Computed properties of Zr2VN3 (Amm2)

This crystal was modelled from Nb2VN3 (Amm2; itself made from NbN by substitution) by replacing Nb by Zr.

Structure relaxed by PBEsol in a DFT program. Relaxed separately: the hybrid HSE06.

Computing times, on virtual CPUs of a shared Intel Xeon server
Method | k-points | One run
PBEsol | 14×13×13 | 3.7 min on 1 CPU
r2SCAN | 14×13×13 | 2.5 min on 2 CPUs
HSE06 | 11×11×11 | 1.8 min on 8 CPUs
PBEsol+DMFT (w2dynamics) | 12×12×12 | not given
One run is the wall time to compute the 6-atom cell from scratch, at fixed geometry with those k-points, plus any analysis of its bands, orbitals and charges, which differs between methods. DMFT's k-points and times are for primitive cells, which can have fewer atoms, and one run covers its bands and all the iterations of its loop.

The plasma energy is the unscreened one, from the bands' slopes on the Fermi surface, which was sampled on a fine grid of its own, and not on the k-mesh. It is not the plasmon's energy, which is shifted by transitions between bands. Among metals that have been measured, Drude fits to optical data mostly come within 10% of such values for simple and noble metals. They are up to about 40% lower for transition metals and their compounds, and lower still for strongly correlated ones. The mean over directions is a root mean square. The resistivity is only the part that phonons cause in a perfect, ordered crystal, by the Boltzmann equation with harmonic phonons and no thermal expansion. In tests, half of 74 compounds measured 1.1 to 2 times r2SCAN's value, or 1.2 to 2.1 times PBEsol's, in part from their defects. A quarter measured more, carbides often several times as much, and a few about a third less than was computed. With a mean free path under about 3 nm a real metal's resistivity begins to saturate. That is left out, and may be why PBEsol puts titanium's and vanadium's about 25% high. Vanadium's is 60% high in r2SCAN, which makes its coupling too strong. The mean over directions is the inverse of the mean conductivity, and is near a polycrystal's value. HSE06 tends to make a metal's bands too wide and its moments too large, so a GGA is often nearer to measurement.

data_Zr2VN3
_symmetry_space_group_name_H-M 'Amm2'
_symmetry_Int_Tables_number 38
_cell_length_a 2.821
_cell_length_b 2.992
_cell_length_c 15.442
_cell_angle_alpha 90
_cell_angle_beta 90
_cell_angle_gamma 90
loop_
_atom_site_label
_atom_site_fract_x
_atom_site_fract_y
_atom_site_fract_z
N1 0 0 0.4362
N2 0 0 0.1117
N3 0 0 0.7865
V1 0.5 0 0.8876
Zr1 0.5 0 0.5492
Zr2 0.5 0 0.2287

Property | PBEsol | HSE06
Formation energy (eV/atom) | −1.345 | −1.251
Volume per atom (Å³) | 10.86 | 10.95
Resistivity from phonons at 300 K (mean over directions), in μΩ cm | 60.3 | n/a
Drude plasma energy (mean over directions), in eV | 3.36 | n/a

It has no band gap in PBEsol, and the states at the Fermi level are mainly V d and Zr d. It has none in HSE06 either. r2SCAN in a DFT program disagrees on the resistivity from phonons at 300 K (mean over directions), giving 88.2 μΩ cm. Dynamical mean-field theory (PBEsol+DMFT in w2dynamics; U = 5.8 eV and J = 0.64 eV on V d; a static U of 6 eV on N p) describes the paramagnet at 600 K. Such results depend on U and J, and some true Mott insulators stay metals. The paramagnet is a Fermi liquid. It has a mass enhancement of 1.2 and no large unscreened d moment.

At 0 K, PBEsol finds no imaginary vibration in a supercell of 750 atoms, though the machine-learned potential SevenNet-0 finds it unstable against strain.